Crystal record: Cd2AsF (P-6m2)

Cd2AsF was modelled from Cd2AsCl (P3m1; itself made from CdS by substitution) by replacing Cl by F.

The geometry is from PBE (VASP, 520 eV cutoff) under symmetry constraints. Values from the machine-learned potential SevenNet-0 follow a separate relaxation.

Computing times, on virtual CPUs of a shared server
Method | k-points | One run
PBE (VASP) | 10×10×5 | not given
r2SCAN (GPAW) | 10×10×5 | 3.7 min on 2 CPUs
SevenNet-0 | n/a | under 1 s on 1 CPU
One run is the wall time to compute the 4-atom cell from scratch, at fixed geometry with those k-points, plus any analysis of its bands, orbitals and charges, which differs between methods.

The cell's proportions changed by 35% as it relaxed. A machine-learned potential finds that this structure, once disturbed, distorts and gains at least 17 meV per atom. The density of states is a broadened average over interpolated bands, and can be 20% or more from the value at the Fermi level itself.

Property | Method and value
Formation energy (eV/atom) | PBE gives −0.823, SevenNet-0 gives −0.788
Volume per atom (Å³) | PBE gives 23.72, SevenNet-0 gives 24.00
Density of states at E_F (states/eV per atom) | PBE gives 0.13
Highest phonon at Γ (cm⁻¹) | PBE gives 231, SevenNet-0 gives 191

It has no band gap in PBE, and the states at the Fermi level are mainly As p and Cd s.

At 0 K, PBE finds it unstable, with imaginary vibration at the zone centre (down to 34i cm⁻¹).

The crystal is hexagonal (P-6m2). Its primitive cell in extended XYZ format, in Å:
4
Lattice="4.5618 0 0 -2.2809 3.9506 0 0 0 5.2648" pbc="T T T"
F 2.281 1.317 2.309
As 0 0 4.941
Cd 0 0 2.309
Cd 2.281 1.317 4.941